TiNb2Ru2N5 (P3m1)

This crystal was built from TiNb2Mo2N5 (P3m1; itself made from MoN by substitution) by replacing Mo by Ru.

Method
The geometry is from r2SCAN (500 eV cutoff) under symmetry constraints. Single-point runs followed with the hybrid HSE06. Values from PBEsol and the machine-learned potential PET-OMAD-S follow a separate relaxation.

Computing times, on virtual CPUs of a shared AMD EPYC server
Method | k-points | One run
r2SCAN | 13×13×2 | 51 s on 1 CPU
PBEsol | 13×13×2 | 29 s on 1 CPU
r2SCAN+SOC | 13×13×2 | 90 s on 1 CPU
HSE06 | 12×12×2 | 57 s on 4 CPUs
PET-OMAD-S | n/a | under 1 s on 1 CPU
One run is the wall time to compute the 10-atom cell from scratch, at fixed geometry with those k-points, plus any analysis of its bands, orbitals and charges, which differs between methods.

A machine-learned potential finds that this structure, once disturbed, distorts and gains at least 125 meV per atom. HSE06 tends to make a metal's bands too wide and its moments too large, so a GGA is often nearer to measurement. The density of states is a broadened average over interpolated bands, and can be 20% or more from the value at the Fermi level itself.

Structure
Trigonal, P3m1 (No. 156), with a = 2.940 Å, c = 14.011 Å
N 1a (0, 0, 0.0966), 1a (0, 0, 0.2867), 1a (0, 0, 0.5080), 1a (0, 0, 0.7109), 1a (0, 0, 0.9173)
Ti 1b (1/3, 2/3, 0.9926)
Nb 1b (1/3, 2/3, 0.1981), 1b (1/3, 2/3, 0.5987)
Ru 1b (1/3, 2/3, 0.3983), 1b (1/3, 2/3, 0.7927)

Properties
Method | Formation energy (eV/atom) | Volume per atom (Å³) | Density of states at E_F (states/eV per atom) | Highest phonon at Γ (cm⁻¹)
r2SCAN | −0.473 | 10.49 | 0.58 | n/a
HSE06 | n/a | n/a | 0.38 | n/a
PBEsol | −0.511 | 10.15 | 0.65 | 633
PET-OMAD-S | −0.542 | 10.20 | n/a | 621

It has no band gap in r2SCAN, and the states at the Fermi level are mainly Ru d. It has none in HSE06 either.

Stability
At 0 K, PBEsol finds it unstable, with imaginary vibration at the zone centre (down to 176i cm⁻¹).